Monoclinic MgMn2F10 from first principles

The starting structure is that of CaCr2F10 (C2), with Cr replaced by Mn, and Ca replaced by Mg.

Method
VASP relaxed the atoms and the lattice in PBE+U, with PBE PAW potentials (F, Mg, Mn_pv), a 520 eV cutoff, Gaussian smearing of 0.05 eV, U = 3.9 eV on Mn d and 5×5×4 k-points along the computed cell's own vectors. r2SCAN was run once at that geometry, with no U, from the same starting spins. The spins are collinear and spin–orbit coupling is left out, so no moment has an orbital part. An atom's moment is the part within a sphere round it, so the atoms' moments needn't add up to the cell's. In a test, such moments on V to Ni lay typically 0.2 to 0.4 μB from measured ordered moments. In a test, a search of spin orders like the one below ended with antiparallel spins for three in four known antiferromagnets, and with parallel ones for seven in eight ferromagnets.

Computing times, on virtual CPUs of a shared Intel Xeon server
Method | k-points | Work | Runs | Total CPU time
PBE+U (VASP) | 5×5×4 | 1 cell of 13 atoms, relaxed | 7 | 5.7 h
r2SCAN (VASP) | 5×5×4 | 1 cell of 13 atoms, fixed geometry | 1 | 37 min
A total includes any relaxation, mostly from another method's geometry, and further runs for band edges, spin states, other properties or references, whose cells and meshes can differ.

The PBE+U formation energy is against the pure elements, each relaxed by the same method but with no U on Mn. It includes the fitted corrections of Wang et al. (2021) that the Materials Project uses: −0.462 eV for each F and −1.668 eV for each Mn. In a test on known compounds, such values lay typically 0.05 eV per atom from measured enthalpies, and over 0.18 in one case of ten. It doesn't show whether the crystal is stable against other compounds.

Results
Net spin moment of the 13-atom cell: PBE+U gives 6.00 μB, r2SCAN gives 6.00 μB
Formation energy: PBE+U gives −2.738 eV/atom
Volume: PBE+U gives 13.37 Å³ per atom

In PBE+U the state given has parallel spins, and a gap at the computed k-points. Its spins started with sizes of 5 μB on Mn. The crystal was first relaxed from a start with parallel spins, and two other patterns of signs were then tried at that geometry. The first state is the one given. The nearest other had antiparallel spins that cancel, and lay within 1 meV per atom of Mn of it, above or below. So small a difference leaves the true order open. The relaxation kept the symmetry of the atoms and their starting spins. Any distortions of under 0.02 Å were then averaged out.

Structure
The crystal is monoclinic, C2 (No. 5), with a = 8.465 Å, b = 6.192 Å, c = 7.379 Å, β = 116.0°. These and the sites are of the conventional cell, and the computed one has 13 atoms.

Element | Site | Position | Spin moment in PBE+U (μB) | Spin moment in r2SCAN (μB)
F | 4c | 0.2694, 0.4795, 0.6301 | 0.03 | 0.07
F | 4c | 0.2562, 0.5335, 0.1241 | 0.02 | 0.04
F | 2b | 0, 0.0705, 1/2 | −0.02 | 0.00
F | 2a | 0, 0.9237, 0 | −0.04 | −0.02
F | 4c | 0.0151, 0.2893, 0.1990 | 0.02 | 0.04
F | 4c | 0.4789, 0.2107, 0.2595 | 0.00 | 0.03
Mg | 2a | 0, 0.5194, 0 | 0.00 | 0.00
Mn | 4c | 0.0010, 0.0011, 0.2510 | 2.91 | 2.75